Relaxed structures: SrZrO3

In SrZrO3, one Zr atom in 6 was replaced by Hf or Bi. All runs used one cell of 30 atoms, in which the atoms and the lattice relaxed.

Hf substituting for Zr in SrZrO3 (Imma), 1 in 6, relaxed in PBE (Quantum ESPRESSO):
{"group": "C2/m", "cell": {"a": 10.102, "b": 17.581, "c": 5.866, "beta": 125.48}, "sites": [["Hf", "2d", 0, 0.5, 0.5], ["O", "4i", 0.2492, 0.5, 0.8303], ["O", "8j", 0.0444, 0.417, 0.2953], ["O", "8j", 0.0449, 0.0833, 0.2949], ["O", "8j", 0.0453, 0.2502, 0.2952], ["O", "8j", 0.25, 0.3336, 0.1677], ["Sr", "4i", 0.25, 0.5, 0.2608], ["Sr", "8j", 0.2499, 0.3335, 0.7388], ["Zr", "2a", 0, 0, 0], ["Zr", "4g", 0, 0.3336, 0], ["Zr", "4h", 0, 0.1668, 0.5]]}

Bi substituting for Zr in SrZrO3 (Imma), 1 in 6, spin-polarized, relaxed in PBE (Quantum ESPRESSO):
{"group": "C2/m", "cell": {"a": 10.17, "b": 17.741, "c": 5.909, "beta": 125.37}, "sites": [["Bi", "2d", 0, 0.5, 0.5], ["O", "4i", 0.2406, 0, 0.3365], ["O", "8j", 0.0445, 0.2484, 0.7955], ["O", "8j", 0.046, 0.0832, 0.795], ["O", "8j", 0.0583, 0.4127, 0.8173], ["O", "8j", 0.2497, 0.1696, 0.6654], ["Sr", "4i", 0.2449, 0, 0.7623], ["Sr", "8j", 0.2471, 0.1696, 0.2353], ["Zr", "2a", 0, 0, 0], ["Zr", "4g", 0, 0.3314, 0], ["Zr", "4h", 0, 0.1661, 0.5]]}
